Relaxed structures: BiSbSTe2

In a sheet of BiSbSTe2, every Sb atom was replaced by As or In. Each began in the structure of BiSbSTe2, and the atoms and the in-plane lattice relaxed within its symmetry.

A sheet of BiSbSTe2, relaxed in PBE (VASP):
5
Lattice="4.2508 0 0 -2.1254 3.6813 0 0 0 20.2068" pbc="T T F"
S 2.125 1.227 6.501
Bi 0 2.454 7.806
Te 0 0 9.966
Sb 2.125 1.227 11.991
Te 0 2.454 13.731

A sheet of BiAsSTe2, relaxed in PBE (VASP):
5
Lattice="4.1285 0 0 -2.0643 3.5754 0 0 0 19.9863" pbc="T T F"
S 2.064 1.192 6.383
Bi 0 2.384 7.778
Te 0 0 10.006
As 2.064 1.192 11.845
Te 0 2.384 13.413

A sheet of BiInSTe2, relaxed in PBE (VASP):
5
Lattice="4.26 0 0 -2.13 3.6892 0 0 0 20.2895" pbc="T T F"
S 2.13 1.23 6.601
Bi 0 2.459 7.9
Te 0 0 10.056
In 2.13 1.23 12.046
Te 0 2.459 13.557

A sheet of BiAsSTe2, held on the lattice of BiSbSTe2, relaxed in PBE (VASP):
5
Lattice="4.2518 0 0 -2.1259 3.6822 0 0 0 20.2068" pbc="T T F"
S 2.126 1.227 6.611
Bi 0 2.455 7.931
Te 0 0 10.114
As 2.126 1.227 11.91
Te 0 2.455 13.429
